Mn2Co4Au2N (I4/mmm)

Mn2Co4Au2N was modelled from Mn2Ni4Au2N (I4/mmm) by replacing Ni by Co.

We optimised the atoms and lattice with plane-wave PBEsol in our DFT code, keeping the symmetry. We then ran the hybrid HSE06 (our DFT code) and OFR2 (VASP) on the result. For comparison we relaxed it with the machine-learned potential SevenNet-l3i5.

Computing times, on virtual CPUs of a shared AMD EPYC server
Method | k-points | One run
PBEsol (our DFT code) | 8×8×8 | 61 s on 1 CPU
OFR2 (VASP) | 8×8×8 | not given
r2SCAN (GPAW) | 8×8×8 | not given
HSE06 (our DFT code) | 8×8×8 | 58 s on 16 CPUs
SevenNet-l3i5 | n/a | under 1 s on 1 CPU
PBEsol+DMFT (w2dynamics) | 8×8×8 | not given
One run is the wall time to compute the 9-atom cell from scratch, at fixed geometry with those k-points, plus any analysis of its bands, orbitals and charges, which differs between methods. DMFT's k-points and times are for primitive cells, which can have fewer atoms, and one run covers its bands and all the iterations of its loop.

The formation energy's elemental references include antiferromagnetic fcc Mn. HSE06 tends to make a metal's bands too wide and its moments too large, so a GGA is often nearer to measurement. OFR2 is an orbital-free form of r2SCAN, made for metals, which takes the density's Laplacian in place of the kinetic energy density. The density of states is a broadened average over interpolated bands, and can be 20% or more from the value at the Fermi level itself. Bulk Mn2Co4Au2N was computed with parallel spins. At its relaxed geometry under PBEsol, the lower of two antiparallel starts ends about 75 meV per magnetic atom higher, and no other order was tried.

Tetragonal, I4/mmm (No. 139), with a = 5.309 Å, c = 7.348 Å
N 2a (0, 0, 0)
Mn 4e (0, 0, 0.261)
Co 8h (0.256, 0.256, 0)
Au 4d (0, 1/2, 1/4)

At 0 K, SevenNet-l3i5 finds it unstable, with imaginary vibration at the zone centre (down to 82i cm⁻¹).

Property | Method and value
Formation energy (eV/atom) | PBEsol gives −0.023, SevenNet-l3i5 gives 0.022
Spin moment per atom (μB) | PBEsol gives 1.16, HSE06 gives 1.66, OFR2 gives 1.23
Volume per atom (Å³) | PBEsol gives 11.51, SevenNet-l3i5 gives 12.47
Bulk modulus (GPa) | SevenNet-l3i5 gives 138
Density of states within 0.4 eV of E_F (states/eV per atom) | PBEsol gives 0.87, HSE06 gives 0.36, OFR2 gives 0.67

It has no band gap in PBEsol, and the states at the Fermi level are mainly Co d. It has none in HSE06 either. Dynamical mean-field theory (PBEsol+DMFT in w2dynamics; U = 8.1 eV and J = 0.88 eV on Co d; U = 6.8 eV and J = 0.76 eV on Mn d; a static U of 6 eV on N p) describes the paramagnet at 600 K. Such results depend on U and J, and some true Mott insulators stay metals. The paramagnet is a bad metal, in which d electrons of Mn scatter too strongly to form quasiparticles, so it has no mass enhancement. It has unscreened d moments of up to 3.3 μB.